TlNaLi2Cl6 (Pmm2)

This crystal was derived from KNaLi2Cl6 (Pmm2; itself made from KAgCl3 by substitution) by replacing K by Tl.

How was it computed?
The geometry is from PBEsol (GPAW, 550 eV cutoff) under symmetry constraints. Values from the machine-learned potential PET-OMAD-S follow a separate relaxation.

Computing times, on virtual CPUs of a shared server
Method | k-points | One run
PBEsol (GPAW) | 8×3×7 | 2.8 min on 4 CPUs
PET-OMAD-S | n/a | under 1 s on 1 CPU
One run is the wall time to compute the 10-atom cell from scratch, at fixed geometry with those k-points, plus any analysis of its bands, orbitals and charges, which differs between methods.

An atom moved by 1.4 Å as the cell relaxed, so its bonds may not be those that it was built with. The cell's proportions changed by 22% as it relaxed. A machine-learned potential finds that this structure, once disturbed, distorts and gains at least 46 meV per atom. Spin-orbit coupling is left out of the properties listed below, though the crystal holds Tl.

What does the calculation predict?
Property | Method and value
Band gap (eV) | PBEsol gives 0.21
Formation energy (eV/atom) | PBEsol gives −1.267, PET-OMAD-S gives −1.243
Volume per atom (Å³) | PBEsol gives 23.45, PET-OMAD-S gives 23.57

What is known of its stability?
At 0 K, PET-OMAD-S finds it unstable, with imaginary vibration at the zone centre (down to 77i cm⁻¹).

Where are the atoms?
The crystal is orthorhombic, Pmm2 (No. 25), with a = 3.978 Å, b = 12.341 Å, c = 4.776 Å. Its sites are Li 2g (0, 0.1907, 0.603); Na 1c (1/2, 0, 0.101); Cl 1a (0, 0, 0.603), 2g (0, 0.1961, 0.101), 2h (1/2, 0.3355, 0.533), 1b (0, 1/2, 0.138); Tl 1d (1/2, 1/2, 0.809).